Crystal record: Cs2NaInBr2Cl4 (I4/mmm)

This crystal was derived from Cs2AgInCl6 (R-3) by replacing Ag by Na, then replacing 33.3% of the Cl by Br in an ordered pattern.

r2SCAN: meta-GGA DFT (our DFT code), gave the structure
HSE06: hybrid DFT (VASP), at the r2SCAN geometry
PBEsol: plane-wave DFT (our DFT code), relaxed for itself

Computing times, on virtual CPUs of a shared AMD EPYC server
Method | k-points | One run
r2SCAN (our DFT code) | 4×4×4 | 41 s on 1 CPU
PBEsol (our DFT code) | 4×4×4 | 27 s on 1 CPU
r2SCAN+D3(BJ) (our DFT code) | 4×4×4 | 32 s on 1 CPU
HSE06 (VASP) | 2×2×2 | not given
M06-HF (VASP) | 2×2×2 | not given
One run is the wall time to compute the 10-atom cell from scratch, at fixed geometry with those k-points, plus any analysis of its bands, orbitals and charges, which differs between methods.

The formation energy's elemental references include the Br2 molecule.

The crystal is tetragonal (I4/mmm). Its primitive cell in extended XYZ format, in Å:
10
Lattice="3.9326 2.0666 6.2777 -3.756 2.1685 6.1335 0.1765 -4.439 6.2777" pbc="T T T"
Cl -1.613 -1.135 10.806
Cl 1.966 0.931 7.883
Cl 0.177 1.965 10.806
Cl 0.177 -2.168 7.883
Br 2.073 -1.197 10.893
Br -1.72 0.993 7.796
Na 0 0 0
In 0.177 -0.102 9.344
Cs 0.088 -0.051 4.672
Cs 0.265 -0.153 14.017

Property | Method and value
Band gap (eV) | r2SCAN gives 3.20, HSE06 gives 3.92, PBEsol gives 2.58
Formation energy (eV/atom) | r2SCAN gives −1.898, PBEsol gives −1.665
Volume per atom (Å³) | r2SCAN gives 31.38, PBEsol gives 30.66
Mean static permittivity | r2SCAN gives 8.0, PBEsol gives 10.5

In r2SCAN the gap is direct; the valence edge is mainly Br p and Cl p; the conduction edge is mainly In s and Na s. M06-HF typically makes a semiconductor's gap 4.5 eV too wide. The hybrid M06-HF in the program VASP disagrees on the band gap, giving 9.66 eV.

At 0 K, r2SCAN finds no imaginary vibration at the zone centre, though PBEsol finds it unstable, with imaginary vibration at the zone centre (down to 26i cm⁻¹).